Relaxed structures: InGa5Sb6

In InGa5Sb6, one In atom in 4 was replaced by Zn, Cd or Pb. All runs used one cell of 48 atoms, in which the atoms and the lattice relaxed.

InGa5Sb6 (P1), relaxed in r2SCAN:
48
Lattice="8.87 -2.1801 7.158 2.5319 -8.7605 -7.1673 2.548 8.7612 -7.1625" pbc="T T T"
Sb 4.96 0 -11.691
In 7.597 0.004 -10.748
Sb 3.809 -6.57 -8.057
Sb 3.813 -2.189 -8.056
Sb 11.403 -2.183 -8.083
Sb 3.817 2.191 -8.054
Sb 3.821 6.571 -8.053
Sb 7.624 -4.376 -7.959
Sb 7.628 0.004 -7.958
Ga 6.345 -2.185 -7.167
Ga 6.349 2.195 -7.166
Ga 10.165 -4.372 -7.145
Ga 10.169 0.008 -7.143
Sb 6.447 -6.568 -4.544
Sb 2.416 -4.381 -4.527
Sb 10.155 -4.373 -4.467
Sb 6.451 -2.187 -4.543
Sb 2.42 0 -4.526
Sb 10.159 0.007 -4.466
Sb 6.455 2.193 -4.542
Sb 2.424 4.38 -4.525
Sb 6.459 6.573 -4.541
Ga 8.907 -6.562 -3.596
In 5.053 -4.377 -3.584
Ga 12.644 -4.369 -3.581
Ga 8.911 -2.182 -3.595
In 5.057 0.004 -3.583
Ga 12.648 0.011 -3.58
Ga 8.915 2.199 -3.594
In 5.061 4.384 -3.581
Sb 8.859 -6.563 -0.919
Sb 8.863 -2.183 -0.918
Sb 8.867 2.197 -0.917
Sb 5.084 -4.377 -0.794
Sb 5.088 0.004 -0.793
Ga 11.383 -6.559 -0.04
Ga 7.625 -4.372 0.02
Ga 3.805 -2.185 -0.002
Ga 11.387 -2.178 -0.039
Ga 7.629 0.008 0.022
Ga 3.809 2.195 -0.001
Ga 11.391 2.202 -0.037
Sb 7.615 -4.373 2.697
Sb 7.619 0.007 2.699
Ga 10.104 -4.37 3.584
Ga 6.371 -2.182 3.57
Ga 10.108 0.011 3.585
Ga 8.847 -2.179 7.126

InGa5Sb6 (P1), relaxed in HSE06:
48
Lattice="8.8743 -2.1798 7.1643 2.5338 -8.7606 -7.1749 2.5488 8.7596 -7.1684" pbc="T T T"
Sb 4.97 -0.002 -11.697
In 7.605 0.005 -10.759
Sb 3.809 -6.571 -8.066
Sb 3.813 -2.191 -8.064
Sb 11.408 -2.184 -8.089
Sb 3.816 2.189 -8.062
Sb 3.82 6.569 -8.061
Sb 7.625 -4.377 -7.974
Sb 7.629 0.003 -7.973
Ga 10.168 -4.373 -7.152
Ga 6.347 -2.186 -7.175
Ga 10.172 0.007 -7.151
Ga 6.351 2.194 -7.174
Sb 6.447 -6.566 -4.548
Sb 2.425 -4.382 -4.527
Sb 10.159 -4.374 -4.472
Sb 6.45 -2.186 -4.547
Sb 2.429 -0.002 -4.526
Sb 10.163 0.006 -4.471
Sb 6.454 2.194 -4.545
Sb 2.433 4.378 -4.524
Sb 6.458 6.574 -4.543
Ga 8.912 -6.563 -3.599
In 5.06 -4.375 -3.589
Ga 12.653 -4.371 -3.585
Ga 8.915 -2.183 -3.597
In 5.064 0.005 -3.587
Ga 12.656 0.009 -3.583
Ga 8.919 2.197 -3.595
In 5.068 4.385 -3.586
Sb 8.863 -6.564 -0.919
Sb 8.866 -2.184 -0.918
Sb 8.87 2.196 -0.916
Sb 5.084 -4.377 -0.803
Sb 5.087 0.004 -0.801
Ga 11.389 -6.56 -0.038
Ga 7.627 -4.373 0.019
Ga 3.806 -2.185 -0.004
Ga 11.393 -2.179 -0.036
Ga 7.631 0.007 0.021
Ga 3.81 2.195 -0.002
Ga 11.396 2.201 -0.034
Sb 7.618 -4.374 2.699
Sb 7.621 0.006 2.701
Ga 10.111 -4.371 3.587
Ga 6.374 -2.182 3.575
Ga 10.115 0.01 3.588
Ga 8.851 -2.179 7.136

Zn substituting for In in InGa5Sb6 (P1), 1 in 4, relaxed in r2SCAN:
48
Lattice="8.8303 -2.187 7.1387 2.5275 -8.7331 -7.1397 2.5187 8.73 -7.139" pbc="T T T"
Sb 5.076 -0.001 -11.598
Zn 7.543 -0.007 -10.701
Sb 7.586 -0.001 -8.096
Sb 3.794 -6.556 -8.018
Sb 3.798 -2.186 -8.033
Sb 11.347 -2.18 -8.043
Sb 3.795 2.183 -8.038
Sb 3.79 6.556 -8.017
Sb 7.577 -4.375 -7.928
Ga 6.339 -2.149 -7.172
Ga 6.334 2.142 -7.175
Ga 6.309 -6.555 -7.08
Ga 10.114 -4.366 -7.114
Ga 13.857 -2.193 -7.116
Ga 10.067 -0.01 -7.137
Sb 6.34 -6.678 -4.464
Sb 2.406 -4.365 -4.503
Sb 6.422 -2.189 -4.545
Sb 2.404 0 -4.512
Sb 10.114 -0.013 -4.464
Sb 6.423 2.179 -4.546
Sb 2.411 4.369 -4.506
Sb 6.333 6.685 -4.46
Sb 10.108 -4.376 -4.447
Ga 8.825 -6.558 -3.586
In 5.051 -4.398 -3.58
Ga 12.614 -4.341 -3.572
Ga 8.87 -2.188 -3.581
In 5.031 -0.002 -3.562
Ga 12.61 -0.046 -3.582
Ga 8.872 2.17 -3.582
In 5.058 4.391 -3.581
Sb 8.817 -6.559 -0.913
Sb 8.817 -2.189 -0.91
Sb 8.816 2.179 -0.911
Sb 5.052 -4.36 -0.786
Sb 5.05 -0.003 -0.778
Ga 11.335 -6.556 -0.027
Ga 7.586 -4.375 0.022
Ga 11.337 -2.186 -0.041
Ga 7.586 -0.003 0.03
Ga 11.335 2.178 -0.032
Ga 3.784 -2.185 0.061
Sb 7.567 -4.36 2.694
Sb 7.57 -0.004 2.701
Ga 10.052 -4.366 3.586
Ga 6.293 -2.185 3.56
Ga 10.059 -0.002 3.586

Zn substituting for In in InGa5Sb6 (P1), 1 in 4, relaxed in PBEsol:
48
Lattice="8.7927 -2.1738 7.1073 2.5129 -8.696 -7.1085 2.5092 8.6918 -7.1047" pbc="T T T"
Sb 5.058 -0.004 -11.544
Zn 7.504 -0.005 -10.651
Sb 7.554 0 -8.066
Sb 3.776 -6.529 -7.981
Sb 3.78 -2.178 -7.996
Sb 11.297 -2.168 -8.006
Sb 3.778 2.174 -8.002
Sb 3.775 6.528 -7.977
Sb 7.542 -4.355 -7.892
Ga 10.068 -4.344 -7.082
Ga 13.794 -2.181 -7.083
Ga 6.31 -2.137 -7.142
Ga 10.022 -0.008 -7.102
Ga 6.304 2.131 -7.145
Ga 6.278 -6.525 -7.048
Sb 2.395 -4.347 -4.483
Sb 6.391 -2.177 -4.525
Sb 2.393 -0.001 -4.493
Sb 6.395 2.169 -4.525
Sb 2.403 4.35 -4.485
Sb 6.305 -6.654 -4.44
Sb 10.063 -4.355 -4.426
Sb 10.071 -0.011 -4.441
Sb 6.301 6.664 -4.434
Ga 8.782 -6.526 -3.57
In 5.028 -4.377 -3.565
Ga 12.559 -4.319 -3.554
Ga 8.83 -2.177 -3.563
Ga 12.557 -0.045 -3.564
Ga 8.834 2.162 -3.563
In 5.038 4.373 -3.565
In 5.006 -0.001 -3.543
Sb 8.778 -6.53 -0.91
Sb 8.778 -2.177 -0.904
Sb 8.778 2.172 -0.904
Sb 5.029 -4.341 -0.783
Sb 5.028 -0.002 -0.771
Ga 11.285 -6.525 -0.027
Ga 7.553 -4.355 0.022
Ga 11.288 -2.173 -0.042
Ga 7.553 -0.001 0.033
Ga 11.286 2.172 -0.031
Ga 3.766 -2.177 0.062
Sb 7.534 -4.339 2.682
Sb 7.538 -0.002 2.692
Ga 6.263 -2.174 3.543
Ga 10.009 -4.344 3.572
Ga 10.019 0.002 3.574

Zn substituting for In in InGa5Sb6 (P1), 1 in 4, relaxed in HSE06:
48
Lattice="8.8407 -2.1812 7.145 2.5236 -8.7253 -7.1423 2.5358 8.7378 -7.1533" pbc="T T T"
Sb 5.076 0.007 -11.616
Zn 7.554 0.017 -10.714
Sb 11.366 -2.164 -8.054
Sb 7.6 0.008 -8.095
Sb 3.794 -6.55 -8.025
Sb 3.802 -2.181 -8.042
Sb 3.805 2.189 -8.05
Sb 3.805 6.562 -8.033
Sb 7.587 -4.362 -7.942
Ga 6.344 -2.133 -7.175
Ga 6.345 2.159 -7.182
Ga 6.314 -6.535 -7.091
Ga 10.126 -4.346 -7.123
Ga 13.878 -2.168 -7.13
Ga 10.087 0.01 -7.145
Sb 6.351 -6.667 -4.473
Sb 2.415 -4.366 -4.504
Sb 10.12 -4.363 -4.452
Sb 6.427 -2.182 -4.545
Sb 2.417 0.001 -4.514
Sb 10.13 0.002 -4.47
Sb 6.434 2.19 -4.549
Sb 2.428 4.371 -4.511
Sb 6.361 6.683 -4.479
Ga 8.835 -6.538 -3.588
In 5.058 -4.388 -3.584
Ga 12.628 -4.322 -3.579
Ga 8.883 -2.171 -3.583
In 5.042 0.013 -3.568
Ga 12.631 -0.025 -3.59
Ga 8.889 2.188 -3.586
In 5.071 4.409 -3.588
Sb 8.825 -6.552 -0.912
Sb 8.831 -2.18 -0.91
Sb 8.835 2.187 -0.912
Sb 5.057 -4.36 -0.793
Sb 5.06 0.002 -0.787
Ga 11.347 -6.541 -0.026
Ga 7.594 -4.365 0.022
Ga 11.355 -2.172 -0.04
Ga 7.598 0.008 0.028
Ga 11.358 2.193 -0.034
Ga 3.787 -2.177 0.053
Sb 7.577 -4.356 2.697
Sb 7.584 0.001 2.701
Ga 10.069 -4.358 3.588
Ga 6.305 -2.176 3.564
Ga 10.078 0.01 3.586

Cd substituting for In in InGa5Sb6 (P1), 1 in 4, relaxed in r2SCAN:
48
Lattice="8.8666 -2.1868 7.1595 2.5382 -8.744 -7.1645 2.5352 8.7421 -7.1633" pbc="T T T"
Sb 4.965 0.005 -11.692
Cd 7.546 -0.004 -10.731
Sb 3.814 -6.562 -8.053
Sb 3.817 -2.186 -8.059
Sb 11.386 -2.181 -8.097
Sb 3.819 2.185 -8.055
Sb 7.62 -4.357 -7.967
Sb 7.623 0.001 -7.988
Sb 3.813 6.563 -8.049
Ga 6.349 -6.547 -7.152
Ga 6.353 -2.163 -7.156
Ga 13.899 -2.189 -7.185
Ga 6.352 2.16 -7.155
Ga 10.16 -4.366 -7.142
Ga 10.135 -0.006 -7.133
Sb 6.441 -6.607 -4.544
Sb 2.425 -4.382 -4.523
Sb 10.147 -4.376 -4.466
Sb 6.444 -2.195 -4.532
Sb 2.419 -0.002 -4.525
Sb 10.144 0.002 -4.458
Sb 6.44 2.197 -4.531
Sb 2.422 4.382 -4.523
Sb 6.44 6.613 -4.543
Ga 8.89 -6.561 -3.601
In 5.069 -4.412 -3.591
Ga 12.642 -4.352 -3.587
Ga 8.906 -2.189 -3.586
In 5.051 0.001 -3.575
Ga 12.636 -0.022 -3.583
Ga 8.9 2.187 -3.588
In 5.068 4.414 -3.591
Sb 8.858 -6.569 -0.921
Sb 8.86 -2.19 -0.91
Sb 8.859 2.187 -0.912
Sb 5.086 -4.389 -0.801
Sb 5.081 -0.003 -0.79
Ga 11.384 -6.56 -0.036
Ga 7.624 -4.383 0.019
Ga 3.812 -2.203 0.012
Ga 11.387 -2.186 -0.038
Ga 7.622 0 0.025
Ga 11.386 2.186 -0.035
Sb 7.623 -4.38 2.698
Sb 7.614 -0.004 2.702
Ga 10.111 -4.38 3.591
Ga 6.354 -2.201 3.553
Ga 10.107 0.004 3.59

Cd substituting for In in InGa5Sb6 (P1), 1 in 4, relaxed in PBEsol:
48
Lattice="8.8455 -2.1797 7.1387 2.5348 -8.7067 -7.1442 2.5271 8.7036 -7.1432" pbc="T T T"
Sb 4.957 0.005 -11.662
Cd 7.518 -0.004 -10.694
Sb 11.36 -2.173 -8.073
Sb 3.806 -6.535 -8.032
Sb 3.809 -2.177 -8.037
Sb 7.61 0 -7.972
Sb 3.809 2.175 -8.034
Sb 3.802 6.534 -8.029
Sb 7.608 -4.338 -7.942
Ga 6.329 -6.522 -7.137
Ga 10.141 -4.351 -7.121
Ga 6.332 -2.155 -7.139
Ga 10.114 -0.01 -7.11
Ga 6.329 2.148 -7.139
Sb 6.429 -6.587 -4.533
Sb 2.42 -4.363 -4.513
Sb 10.125 -4.36 -4.453
Sb 6.431 -2.19 -4.523
Sb 2.415 -0.003 -4.517
Sb 6.424 2.189 -4.522
Sb 2.415 4.363 -4.516
Sb 6.422 6.596 -4.532
Sb 10.119 -0.001 -4.445
Ga 8.874 -6.539 -3.584
In 5.051 -4.397 -3.574
Ga 12.617 -4.339 -3.574
Ga 8.886 -2.183 -3.571
In 5.034 0 -3.563
Ga 12.607 -0.025 -3.571
Ga 8.877 2.176 -3.575
In 5.046 4.398 -3.576
Sb 8.84 -6.544 -0.915
Sb 8.84 -2.183 -0.906
Sb 8.838 2.175 -0.909
Sb 5.079 -4.372 -0.796
Sb 5.072 -0.005 -0.787
Ga 11.361 -6.536 -0.038
Ga 7.61 -4.366 0.021
Ga 3.796 -2.194 0.007
Ga 11.361 -2.179 -0.043
Ga 7.606 -0.002 0.026
Ga 11.359 2.174 -0.041
Ga 11.333 6.523 -0.025
Sb 7.607 -4.363 2.69
Sb 7.599 -0.007 2.694
Ga 6.34 -2.193 3.546
Ga 10.089 -4.362 3.582
Ga 10.088 0 3.58

Cd substituting for In in InGa5Sb6 (P1), 1 in 4, relaxed in HSE06:
48
Lattice="8.8735 -2.1788 7.1643 2.5346 -8.7387 -7.1707 2.5492 8.7444 -7.1725" pbc="T T T"
Sb 4.981 0.005 -11.7
Cd 7.566 0.019 -10.744
Sb 3.812 -6.562 -8.061
Sb 3.819 -2.187 -8.068
Sb 11.4 -2.171 -8.105
Sb 3.824 2.185 -8.065
Sb 3.823 6.561 -8.061
Sb 7.625 -4.349 -7.984
Sb 7.632 0.005 -7.998
Ga 6.351 -6.532 -7.163
Ga 10.167 -4.352 -7.153
Ga 6.356 -2.153 -7.163
Ga 13.917 -2.173 -7.192
Ga 6.36 2.17 -7.165
Ga 10.148 0.006 -7.144
Sb 6.447 -6.594 -4.55
Sb 6.457 6.615 -4.553
Sb 2.433 -4.384 -4.523
Sb 10.156 -4.365 -4.473
Sb 6.448 -2.186 -4.535
Sb 2.431 -0.003 -4.526
Sb 10.158 0.011 -4.466
Sb 6.449 2.206 -4.537
Sb 2.437 4.379 -4.524
Ga 8.898 -6.543 -3.605
In 5.075 -4.396 -3.594
Ga 12.655 -4.337 -3.595
Ga 8.916 -2.175 -3.591
In 5.06 0.017 -3.581
Ga 12.656 -0.01 -3.591
Ga 8.915 2.199 -3.591
In 5.079 4.428 -3.598
Sb 8.862 -6.563 -0.922
Sb 8.867 -2.185 -0.912
Sb 8.871 2.192 -0.913
Sb 5.086 -4.386 -0.809
Sb 5.086 0.001 -0.8
Ga 11.392 -6.549 -0.036
Ga 7.628 -4.375 0.017
Ga 3.812 -2.194 0.007
Ga 11.399 -2.177 -0.039
Ga 7.63 0.008 0.023
Ga 11.403 2.196 -0.035
Sb 7.626 -4.373 2.698
Sb 7.622 0.002 2.702
Ga 10.12 -4.371 3.592
Ga 6.36 -2.189 3.559
Ga 10.12 0.013 3.59

Pb substituting for In in InGa5Sb6 (P1), 1 in 4, relaxed in r2SCAN:
48
Lattice="8.8945 -2.1853 7.1802 2.5326 -8.7954 -7.1861 2.5715 8.8141 -7.1953" pbc="T T T"
Sb 4.869 0.007 -11.769
Pb 7.617 0.03 -10.796
Sb 3.81 -6.587 -8.085
Sb 3.817 -2.188 -8.076
Sb 11.44 -2.179 -8.113
Sb 3.828 2.209 -8.077
Sb 3.839 6.608 -8.093
Sb 7.655 -4.385 -7.983
Sb 7.658 0.016 -7.891
Ga 10.208 -4.382 -7.17
Ga 6.351 -2.207 -7.185
Ga 10.243 0.03 -7.163
Ga 6.361 2.248 -7.188
Sb 6.514 -6.518 -4.586
Sb 6.478 -2.185 -4.553
Sb 6.485 2.216 -4.558
Sb 2.431 4.4 -4.551
Sb 6.536 6.546 -4.595
Sb 2.416 -4.399 -4.544
Sb 10.182 -4.377 -4.486
Sb 2.429 0 -4.541
Sb 10.192 0.021 -4.48
Ga 8.969 -6.584 -3.594
In 5.051 -4.366 -3.586
Ga 12.671 -4.401 -3.582
Ga 8.947 -2.178 -3.603
In 5.075 0.018 -3.606
Ga 12.683 0.056 -3.582
Ga 8.956 2.229 -3.612
In 5.066 4.402 -3.593
Sb 8.88 -6.578 -0.914
Sb 8.891 -2.182 -0.922
Sb 8.902 2.217 -0.927
Sb 5.099 -4.388 -0.79
Sb 5.113 0.01 -0.805
Ga 11.415 -6.575 -0.04
Ga 7.652 -4.374 0.024
Ga 3.809 -2.178 -0.035
Ga 11.42 -2.172 -0.037
Ga 7.664 0.02 0.012
Ga 3.823 2.206 -0.037
Ga 11.432 2.228 -0.048
Sb 7.636 -4.391 2.707
Sb 7.652 0.013 2.696
Ga 10.134 -4.38 3.592
Ga 6.423 -2.18 3.589
Ga 10.148 0.014 3.591
Ga 8.877 -2.182 7.116

Pb substituting for In in InGa5Sb6 (P1), 1 in 4, relaxed in PBEsol:
48
Lattice="8.8606 -2.1733 7.1661 2.5205 -8.7545 -7.171 2.5506 8.7613 -7.1688" pbc="T T T"
Sb 4.853 0.003 -11.739
Pb 7.582 0.011 -10.756
Sb 3.787 -6.556 -8.071
Sb 3.795 -2.18 -8.055
Sb 11.383 -2.178 -8.081
Sb 3.803 2.191 -8.053
Sb 3.809 6.566 -8.069
Sb 7.618 -4.373 -7.953
Sb 7.621 0.009 -7.863
Ga 6.314 -2.205 -7.163
Ga 6.321 2.23 -7.163
Ga 10.16 -4.371 -7.142
Ga 10.194 0.021 -7.132
Sb 6.479 -6.487 -4.579
Sb 6.503 6.498 -4.579
Sb 2.402 -4.374 -4.539
Sb 10.139 -4.362 -4.47
Sb 6.447 -2.183 -4.539
Sb 2.417 -0.001 -4.532
Sb 10.146 0.013 -4.462
Sb 6.454 2.197 -4.541
Sb 2.418 4.375 -4.538
Ga 8.926 -6.558 -3.579
In 5.02 -4.35 -3.569
Ga 12.619 -4.384 -3.563
Ga 8.905 -2.175 -3.588
In 5.048 0.009 -3.591
Ga 12.628 0.048 -3.561
Ga 8.913 2.209 -3.592
In 5.034 4.368 -3.569
Sb 8.842 -6.545 -0.909
Sb 8.852 -2.174 -0.916
Sb 8.861 2.2 -0.918
Sb 5.08 -4.366 -0.783
Sb 5.093 0.007 -0.801
Ga 11.365 -6.543 -0.038
Ga 7.62 -4.353 0.03
Ga 3.785 -2.166 -0.038
Ga 11.367 -2.166 -0.03
Ga 7.63 0.015 0.02
Ga 3.795 2.186 -0.037
Ga 11.378 2.21 -0.038
Sb 7.605 -4.367 2.7
Sb 7.621 0.012 2.692
Ga 10.093 -4.356 3.587
Ga 6.398 -2.168 3.589
Ga 10.106 0.013 3.588
Ga 8.845 -2.17 7.099

Pb substituting for In in InGa5Sb6 (P1), 1 in 4, relaxed in HSE06:
48
Lattice="8.9054 -2.1856 7.1847 2.5403 -8.7944 -7.1955 2.5676 8.802 -7.1952" pbc="T T T"
Sb 4.899 -0.002 -11.764
Pb 7.635 0.029 -10.8
Sb 3.816 -6.591 -8.095
Sb 3.821 -2.195 -8.085
Sb 11.45 -2.192 -8.117
Sb 3.828 2.199 -8.083
Sb 3.835 6.595 -8.096
Sb 7.661 -4.393 -7.997
Sb 7.662 0.006 -7.91
Ga 10.216 -4.392 -7.177
Ga 6.357 -2.215 -7.192
Ga 10.249 0.017 -7.168
Ga 6.364 2.236 -7.193
Sb 6.517 -6.513 -4.589
Sb 6.481 -2.181 -4.556
Sb 6.486 2.216 -4.559
Sb 6.528 6.55 -4.588
Sb 2.431 -4.4 -4.544
Sb 10.193 -4.383 -4.49
Sb 2.442 -0.004 -4.539
Sb 10.2 0.01 -4.483
Sb 2.441 4.393 -4.545
Ga 8.981 -6.589 -3.599
In 5.064 -4.36 -3.591
Ga 12.688 -4.409 -3.588
Ga 8.955 -2.186 -3.605
In 5.086 0.02 -3.609
Ga 12.697 0.043 -3.585
Ga 8.962 2.218 -3.611
In 5.074 4.4 -3.594
Sb 8.892 -6.581 -0.917
Sb 8.9 -2.189 -0.921
Sb 8.907 2.207 -0.924
Sb 5.103 -4.389 -0.799
Sb 5.114 0.005 -0.811
Ga 11.43 -6.579 -0.04
Ga 7.658 -4.379 0.021
Ga 3.812 -2.182 -0.036
Ga 11.432 -2.18 -0.034
Ga 7.667 0.013 0.012
Ga 3.822 2.199 -0.036
Ga 11.44 2.217 -0.042
Sb 7.645 -4.393 2.706
Sb 7.658 0.008 2.699
Ga 10.15 -4.383 3.591
Ga 6.43 -2.184 3.592
Ga 10.16 0.008 3.592
Ga 8.887 -2.186 7.126
